Relaxed structures: ZnSiP2

In ZnSiP2, every Zn atom was replaced by Cu or Sn. Each began in the structure of ZnSiP2, and the atoms and the lattice relaxed within its symmetry.

ZnSiP2 (I-42d), relaxed in vdW-DF2 (VASP):
{"group": "I-42d", "cell": {"a": 5.531, "c": 10.73}, "sites": [["P", "8d", 0.2296, 0.75, 0.625], ["Si", "4b", 0, 0, 0.5], ["Zn", "4a", 0, 0, 0]]}

ZnSiP2 (I-42d), relaxed in vdW-DF (SIESTA):
{"group": "I-42d", "cell": {"a": 5.535, "c": 10.712}, "sites": [["P", "8d", 0.2299, 0.75, 0.625], ["Si", "4b", 0, 0, 0.5], ["Zn", "4a", 0, 0, 0]]}

CuSiP2 (I-42d), relaxed in vdW-DF2 (VASP):
{"group": "I-42d", "cell": {"a": 5.445, "c": 10.485}, "sites": [["Cu", "4a", 0, 0, 0], ["P", "8d", 0.2449, 0.75, 0.625], ["Si", "4b", 0, 0, 0.5]]}

CuSiP2 (I-42d), relaxed in HSE03 (our DFT code):
{"group": "I-42d", "cell": {"a": 5.318, "c": 10.136}, "sites": [["Cu", "4a", 0, 0, 0], ["P", "8d", 0.2473, 0.75, 0.625], ["Si", "4b", 0, 0, 0.5]]}

SnSiP2 (I-42d), unstable to distortion according to a learned potential, relaxed in vdW-DF2 (VASP):
{"group": "I-42d", "cell": {"a": 6.696, "c": 8.793}, "sites": [["P", "8d", 0.1698, 0.75, 0.625], ["Si", "4b", 0, 0, 0.5], ["Sn", "4a", 0, 0, 0]]}

SnSiP2 (I-42d), unstable to distortion according to a learned potential, relaxed in HSE03 (our DFT code):
{"group": "I-42d", "cell": {"a": 6.587, "c": 7.907}, "sites": [["P", "8d", 0.1769, 0.75, 0.625], ["Si", "4b", 0, 0, 0.5], ["Sn", "4a", 0, 0, 0]]}

SnSiP2 (I-42d), unstable to distortion according to a learned potential, relaxed in vdW-DF (SIESTA):
{"group": "I-42d", "cell": {"a": 6.719, "c": 8.497}, "sites": [["P", "8d", 0.1736, 0.75, 0.625], ["Si", "4b", 0, 0, 0.5], ["Sn", "4a", 0, 0, 0]]}

SnSiP2 (I-42d), held on the lattice of ZnSiP2, relaxed in vdW-DF2 (VASP):
{"group": "I-42d", "cell": {"a": 5.531, "c": 10.729}, "sites": [["P", "8d", 0.179, 0.75, 0.625], ["Si", "4b", 0, 0, 0.5], ["Sn", "4a", 0, 0, 0]]}

SnSiP2 (I-42d), held on the lattice of ZnSiP2, relaxed in r2SCAN+SOC (our DFT code):
{"group": "I-42d", "cell": {"a": 5.377, "c": 10.467}, "sites": [["P", "8d", 0.1904, 0.75, 0.625], ["Si", "4b", 0, 0, 0.5], ["Sn", "4a", 0, 0, 0]]}

SnSiP2 (I-42d), held on the lattice of ZnSiP2, relaxed in HSE06 (our DFT code):
{"group": "I-42d", "cell": {"a": 5.403, "c": 10.465}, "sites": [["P", "8d", 0.1898, 0.75, 0.625], ["Si", "4b", 0, 0, 0.5], ["Sn", "4a", 0, 0, 0]]}

SnSiP2 (I-42d), held on the lattice of ZnSiP2, relaxed in HSE03 (our DFT code):
{"group": "I-42d", "cell": {"a": 5.407, "c": 10.473}, "sites": [["P", "8d", 0.1901, 0.75, 0.625], ["Si", "4b", 0, 0, 0.5], ["Sn", "4a", 0, 0, 0]]}
